Relaxed structures: Cu2GeTe3

In Cu2GeTe3, one Ge atom in 5 was replaced by W or Re. All runs used one cell of 30 atoms, in which the atoms and the lattice relaxed.

W substituting for Ge in Cu2GeTe3 (Cm), 1 in 5, relaxed in r2SCAN:
30
Lattice="-6.4237 6.3174 -2.9775 6.4237 6.3174 2.9775 8.558 0 -5.9395" pbc="T T T"
Te 0.194 6.317 -7.415
Te 4.092 6.317 -7.411
Cu 4.262 4.173 -5.932
Cu 4.262 8.462 -5.932
Te 6.412 4.137 -4.58
Te 10.705 4.146 -4.553
Te 6.412 8.497 -4.58
Te 10.705 8.489 -4.553
Te 2.133 4.125 -4.541
Te 2.133 8.51 -4.541
Ge -2.191 6.317 -3.053
Ge 2.145 6.317 -3.124
Ge 6.422 6.317 -3.141
Ge 10.759 6.317 -3.05
Cu 2.16 2.108 -2.981
Cu 6.437 2.141 -2.961
Cu 2.16 10.527 -2.981
Cu 6.437 10.494 -2.961
Te 4.29 2.144 -1.596
Te -0.019 2.173 -1.561
Te -0.019 10.462 -1.561
Te 4.29 10.491 -1.596
Te 0.017 6.317 -1.472
Te 4.289 6.317 -1.467
Te 8.539 6.317 -1.474
Cu 4.241 4.175 -0.051
Cu 4.241 8.46 -0.051
Cu 0.007 4.241 0.001
Cu 0.007 8.394 0.001
W 6.428 6.317 2.787

W substituting for Ge in Cu2GeTe3 (Cm), 1 in 5, relaxed in PBEsol:
30
Lattice="-6.3873 6.2659 -2.9451 6.3873 6.2659 2.9451 8.5069 0 -5.8694" pbc="T T T"
Te 0.214 6.266 -7.315
Te 4.048 6.266 -7.309
Cu 4.238 4.145 -5.862
Cu 8.515 4.205 -5.862
Cu 8.515 8.326 -5.862
Cu 4.238 8.387 -5.862
Te 2.119 4.071 -4.502
Te 6.373 4.084 -4.538
Te 10.643 4.095 -4.509
Te 6.373 8.448 -4.538
Te 10.643 8.437 -4.509
Te 2.119 8.461 -4.502
Ge 2.134 6.266 -3.085
Ge 6.387 6.266 -3.098
Ge -2.19 6.266 -3.004
Ge 10.71 6.266 -3.001
Cu 2.138 2.088 -2.938
Cu 6.398 2.118 -2.924
Cu 2.138 10.444 -2.938
Cu 6.398 10.414 -2.924
Te 4.263 2.138 -1.59
Te -0.026 2.179 -1.559
Te -0.026 10.353 -1.559
Te 4.263 10.394 -1.59
Te 0.016 6.266 -1.437
Te 4.263 6.266 -1.43
Te 8.494 6.266 -1.436
Cu 4.22 4.14 -0.049
Cu 4.22 8.392 -0.049
W 6.395 6.266 2.736

Re substituting for Ge in Cu2GeTe3 (Cm), 1 in 5, relaxed in r2SCAN:
30
Lattice="-6.3961 6.3066 -2.973 6.3961 6.3066 2.973 8.525 0 -5.9392" pbc="T T T"
Te 0.159 6.307 -7.432
Te 4.077 6.307 -7.424
Cu 4.249 4.185 -5.946
Cu 4.249 8.428 -5.946
Te 6.387 4.122 -4.578
Te 10.662 4.129 -4.56
Te 6.387 8.491 -4.578
Te 10.662 8.484 -4.56
Te 2.124 4.118 -4.545
Te 2.124 8.495 -4.545
Ge -2.189 6.307 -3.062
Ge 2.137 6.307 -3.121
Ge 6.408 6.307 -3.139
Ge 10.707 6.307 -3.077
Cu 2.14 2.118 -2.969
Cu 6.406 2.114 -2.98
Cu 2.14 10.495 -2.969
Cu 6.406 10.499 -2.98
Te 4.275 2.153 -1.591
Te 4.275 10.46 -1.591
Te -0.006 2.131 -1.539
Te 0.001 6.307 -1.466
Te 4.277 6.307 -1.459
Te 8.525 6.307 -1.459
Te -0.006 10.482 -1.539
Cu 0.003 4.212 -0.016
Cu 4.255 4.169 -0.027
Cu 0.003 8.401 -0.016
Cu 4.255 8.444 -0.027
Re 6.389 6.307 2.823

Re substituting for Ge in Cu2GeTe3 (Cm), 1 in 5, relaxed in PBEsol:
30
Lattice="-6.3696 6.2539 -2.939 6.3696 6.2539 2.939 8.4885 0 -5.8688" pbc="T T T"
Te 0.175 6.254 -7.333
Te 4.034 6.254 -7.324
Cu 4.231 4.152 -5.871
Cu 4.231 8.356 -5.871
Te 2.114 4.066 -4.508
Te 6.36 4.069 -4.539
Te 10.621 4.077 -4.52
Te 2.114 8.442 -4.508
Te 6.36 8.439 -4.539
Te 10.621 8.431 -4.52
Ge 2.131 6.254 -3.08
Ge 6.384 6.254 -3.095
Ge -2.192 6.254 -3.01
Ge 10.67 6.254 -3.029
Cu 2.125 2.1 -2.931
Cu 6.376 2.095 -2.939
Cu 2.125 10.408 -2.931
Cu 6.376 10.412 -2.939
Te 4.255 2.147 -1.586
Te 4.255 10.361 -1.586
Te -0.009 2.132 -1.532
Te -0.009 10.375 -1.532
Te 0.002 6.254 -1.435
Te 4.262 6.254 -1.424
Te 8.489 6.254 -1.421
Cu 4.242 4.134 -0.028
Cu 0.007 4.182 -0.007
Cu 0.007 8.326 -0.007
Cu 4.242 8.373 -0.028
Re 6.36 6.254 2.775
